Relaxed structures: Ti3CN2

Films of Ti3CN2 with (001) faces were cut to different thicknesses. Each has the bulk's composition, and bare surfaces. The in-plane lattice was held at the bulk's, and all atoms relaxed.

The (001) surface of Ti3CN2 (I4/mmm), 6.4 Å film, relaxed in PBEsol (VASP):
6
Lattice="2.9908 0 0 0 2.9908 0 0 0 17.2698" pbc="T T F"
N 0 0 6.464
Ti 1.495 1.495 6.619
Ti 0 0 8.635
C 1.495 1.495 8.635
Ti 1.495 1.495 10.651
N 0 0 10.806

The (001) surface of Ti3CN2 (I4/mmm), 12.7 Å film, relaxed in PBEsol (VASP):
12
Lattice="2.9908 0 0 0 2.9908 0 0 0 23.6353" pbc="T T F"
N 0 0 6.464
Ti 1.495 1.495 6.61
Ti 0 0 8.65
C 1.495 1.495 8.617
Ti 1.495 1.495 10.723
N 0 0 10.775
Ti 0 0 12.913
N 1.495 1.495 12.86
C 0 0 15.018
Ti 1.495 1.495 14.986
Ti 0 0 17.026
N 1.495 1.495 17.171

The (001) surface of Ti3CN2 (I4/mmm), 19.1 Å film, relaxed in PBEsol (VASP):
18
Lattice="2.9908 0 0 0 2.9908 0 0 0 30.0007" pbc="T T F"
N 0 0 6.459
Ti 1.495 1.495 6.605
Ti 0 0 8.648
C 1.495 1.495 8.609
Ti 1.495 1.495 10.718
N 0 0 10.768
Ti 0 0 12.9
N 1.495 1.495 12.86
C 0 0 15
Ti 1.495 1.495 15
Ti 0 0 17.101
N 1.495 1.495 17.141
N 0 0 19.232
Ti 1.495 1.495 19.283
Ti 0 0 21.352
C 1.495 1.495 21.391
Ti 1.495 1.495 23.396
N 0 0 23.542
